Relaxed structures: Ba2Ag2CS

In Ba2Ag2CS, every Ag atom was replaced by Li, Na, Cu or Au. Each began in the structure of Ba2Ag2CS, and the atoms and the lattice relaxed within its symmetry.

Ba2Ag2CS (P-6m2), relaxed in r2SCAN (VASP):
{"group": "P-6m2", "cell": {"a": 4.328, "c": 8.835}, "sites": [["Ag", "1c", "1/3", "2/3", 0], ["Ag", "1f", "2/3", "1/3", 0.5], ["Ba", "2g", 0, 0, 0.214], ["C", "1e", "2/3", "1/3", 0], ["S", "1d", "1/3", "2/3", 0.5]]}

Ba2Ag2CS (P-6m2), relaxed in PBEsol (Quantum ESPRESSO):
{"group": "P-6m2", "cell": {"a": 4.261, "c": 8.777}, "sites": [["Ag", "1c", "1/3", "2/3", 0], ["Ag", "1f", "2/3", "1/3", 0.5], ["Ba", "2g", 0, 0, 0.2155], ["C", "1e", "2/3", "1/3", 0], ["S", "1d", "1/3", "2/3", 0.5]]}

Ba2Li2CS (P-6m2), relaxed in PBEsol (Quantum ESPRESSO):
{"group": "P-6m2", "cell": {"a": 4.138, "c": 8.577}, "sites": [["Ba", "2g", 0, 0, 0.2084], ["C", "1e", "2/3", "1/3", 0], ["Li", "1c", "1/3", "2/3", 0], ["Li", "1f", "2/3", "1/3", 0.5], ["S", "1d", "1/3", "2/3", 0.5]]}

Ba2Na2CS (P-6m2), unstable to distortion according to a learned potential, relaxed in PBEsol (Quantum ESPRESSO):
{"group": "P-6m2", "cell": {"a": 4.532, "c": 8.288}, "sites": [["Ba", "2g", 0, 0, 0.2151], ["C", "1e", "2/3", "1/3", 0], ["Na", "1c", "1/3", "2/3", 0], ["Na", "1f", "2/3", "1/3", 0.5], ["S", "1d", "1/3", "2/3", 0.5]]}

Ba2Cu2CS (P-6m2), unstable to distortion according to a learned potential, relaxed in PBEsol (Quantum ESPRESSO):
{"group": "P-6m2", "cell": {"a": 3.899, "c": 9.063}, "sites": [["Ba", "2g", 0, 0, 0.2143], ["C", "1e", "2/3", "1/3", 0], ["Cu", "1c", "1/3", "2/3", 0], ["Cu", "1f", "2/3", "1/3", 0.5], ["S", "1d", "1/3", "2/3", 0.5]]}

Ba2Au2CS (P-6m2), unstable to distortion according to a learned potential, relaxed in PBEsol (Quantum ESPRESSO):
{"group": "P-6m2", "cell": {"a": 4.241, "c": 8.856}, "sites": [["Au", "1c", "1/3", "2/3", 0], ["Au", "1f", "2/3", "1/3", 0.5], ["Ba", "2g", 0, 0, 0.2203], ["C", "1e", "2/3", "1/3", 0], ["S", "1d", "1/3", "2/3", 0.5]]}

Ba2Au2CS (P-6m2), held on the lattice of Ba2Ag2CS, relaxed in r2SCAN (VASP):
{"group": "P-6m2", "cell": {"a": 4.327, "c": 8.839}, "sites": [["Au", "1c", "1/3", "2/3", 0], ["Au", "1f", "2/3", "1/3", 0.5], ["Ba", "2g", 0, 0, 0.2208], ["C", "1e", "2/3", "1/3", 0], ["S", "1d", "1/3", "2/3", 0.5]]}

Ba2Au2CS (P-6m2), held on the lattice of Ba2Ag2CS, relaxed in PBEsol (Quantum ESPRESSO):
{"group": "P-6m2", "cell": {"a": 4.258, "c": 8.781}, "sites": [["Au", "1c", "1/3", "2/3", 0], ["Au", "1f", "2/3", "1/3", 0.5], ["Ba", "2g", 0, 0, 0.221], ["C", "1e", "2/3", "1/3", 0], ["S", "1d", "1/3", "2/3", 0.5]]}
